Relaxed structures: ZrNi2Si2

In ZrNi2Si2, one Si atom in 10 was replaced by Fe or Au. All runs used one cell of 25 atoms, in which the atoms and the lattice relaxed.

Fe substituting for Si in ZrNi2Si2 (I4/mmm), 1 in 10, spin-polarized, relaxed in PBEsol:
{"group": "I4", "cell": {"a": 8.291, "c": 9.733}, "sites": [["Fe", "2a", 0, 0, 0.8], ["Ni", "4b", 0, 0.5, 0.4503], ["Ni", "8c", 0.0977, 0.805, 0.9513], ["Ni", "8c", 0.0999, 0.7983, 0.4484], ["Si", "2a", 0, 0, 0.5773], ["Si", "8c", 0.0994, 0.3008, 0.0817], ["Si", "8c", 0.1018, 0.301, 0.3207], ["Zr", "2a", 0, 0, 0.2021], ["Zr", "8c", 0.0983, 0.2951, 0.7028]]}

Fe substituting for Si in ZrNi2Si2 (I4/mmm), 1 in 10, spin-polarized, relaxed in HSE12 (doubtful):
{"group": "I4", "cell": {"a": 8.335, "c": 9.821}, "sites": [["Fe", "2a", 0, 0, 0.8161], ["Ni", "4b", 0, 0.5, 0.449], ["Ni", "8c", 0.0977, 0.7998, 0.4473], ["Ni", "8c", 0.1012, 0.7968, 0.9554], ["Si", "2a", 0, 0, 0.5825], ["Si", "8c", 0.1015, 0.3019, 0.0813], ["Si", "8c", 0.1034, 0.3006, 0.3186], ["Zr", "2a", 0, 0, 0.1991], ["Zr", "8c", 0.0992, 0.3013, 0.6985]]}

Au substituting for Si in ZrNi2Si2 (I4/mmm), 1 in 10, relaxed in PBEsol:
{"group": "I4", "cell": {"a": 8.394, "c": 9.735}, "sites": [["Au", "2a", 0, 0, 0.7987], ["Ni", "4b", 0, 0.5, 0.4505], ["Ni", "8c", 0.0993, 0.7963, 0.4449], ["Ni", "8c", 0.1, 0.7946, 0.9626], ["Si", "2a", 0, 0, 0.5629], ["Si", "8c", 0.104, 0.3024, 0.0826], ["Si", "8c", 0.1049, 0.3025, 0.3211], ["Zr", "2a", 0, 0, 0.202], ["Zr", "8c", 0.1023, 0.3091, 0.6976]]}

Au substituting for Si in ZrNi2Si2 (I4/mmm), 1 in 10, relaxed in HSE06:
{"group": "I4", "cell": {"a": 8.489, "c": 9.606}, "sites": [["Au", "2a", 0, 0, 0.8004], ["Ni", "4b", 0, 0.5, 0.45], ["Ni", "8c", 0.0988, 0.7964, 0.4457], ["Ni", "8c", 0.1013, 0.791, 0.9629], ["Si", "2a", 0, 0, 0.5607], ["Si", "8c", 0.1037, 0.3013, 0.0803], ["Si", "8c", 0.1043, 0.3011, 0.3228], ["Zr", "2a", 0, 0, 0.2026], ["Zr", "8c", 0.1025, 0.3102, 0.6975]]}

Au substituting for Si in ZrNi2Si2 (I4/mmm), 1 in 10, relaxed in HSE12:
{"group": "I4", "cell": {"a": 8.507, "c": 9.521}, "sites": [["Au", "2a", 0, 0, 0.803], ["Ni", "4b", 0, 0.5, 0.4495], ["Ni", "8c", 0.0987, 0.7973, 0.4465], ["Ni", "8c", 0.1024, 0.7887, 0.9625], ["Si", "2a", 0, 0, 0.5618], ["Si", "8c", 0.1033, 0.3002, 0.3231], ["Si", "8c", 0.1035, 0.3009, 0.0788], ["Zr", "2a", 0, 0, 0.202], ["Zr", "8c", 0.1026, 0.3107, 0.6976]]}
